Crystal record: EuLa3Pt5As8 (Amm2)

The starting structure is that of La4Cu5As8 (Amm2), with the La on one of its sites replaced by Eu, and Cu replaced by Pt.

VASP relaxed the atoms and the lattice in PBE+U, with PBE PAW potentials (As, La, Eu, Pt), a 520 eV cutoff, Gaussian smearing of 0.1 eV, U = 6 eV on Eu f and 4×5×5 k-points along the computed cell's own vectors. The spins are collinear and spin–orbit coupling is left out, so no moment has an orbital part. An atom's moment is the part within a sphere round it, so the atoms' moments needn't add up to the cell's.

Computing times, on virtual CPUs of a shared Intel Xeon server
Method | k-points | Work | Runs | Total CPU time
PBE+U (VASP) | 4×5×5 | 1 cell of 17 atoms, relaxed | 20 | 48 h
A total includes any relaxation, mostly from another method's geometry, and further runs for band edges, spin states, other properties or references, whose cells and meshes can differ.

A machine-learned potential finds that the relaxed structure, once disturbed, distorts and gains about 9 meV per atom or more. The PBE+U formation energy is against the pure elements, each relaxed by the same method, and has no fitted corrections. In a test on known compounds, such values lay typically 0.05 eV per atom from measured enthalpies, and over 0.18 in one case of ten. It doesn't show whether the crystal is stable against other compounds.

Property | Method and value
Net spin moment of the 17-atom cell | PBE+U gives 7.02 μB
Formation energy | PBE+U gives −0.841 eV/atom
Volume | PBE+U gives 22.10 Å³ per atom

In PBE+U the state given has parallel spins, and no gap or one of under 0.1 eV. Its spins started with sizes of 7 μB on Eu. The crystal was relaxed from a start with parallel spins. No other order was tried, so the true one is left open. The relaxation kept the symmetry of the atoms and their starting spins. Any distortions of under 0.02 Å were then averaged out.

The crystal is orthorhombic, Amm2 (No. 38), with a = 6.109 Å, b = 6.468 Å, c = 19.017 Å. These and the sites are of the conventional cell, and the computed one has 17 atoms.

Element | Site | Position | Spin moment in PBE+U (μB)
As | 2a | 0, 0, 0.1779 | 0.00
As | 2b | 1/2, 0, 0.6889 | 0.00
As | 2b | 1/2, 0, 0.3337 | −0.01
As | 2a | 0, 0, 0.8023 | 0.00
As | 8f | 0.2346, 0.2442, 0.0009 | 0.00
La | 2a | 0, 0, 0.3830 | 0.00
La | 2b | 1/2, 0, 0.1122 | 0.00
La | 2a | 0, 0, 0.6232 | −0.01
Eu | 2b | 1/2, 0, 0.8820 | 6.71
Pt | 8f | 0.2641, 0.2248, 0.2498 | 0.00
Pt | 2b | 1/2, 0, 0.5533 | 0.00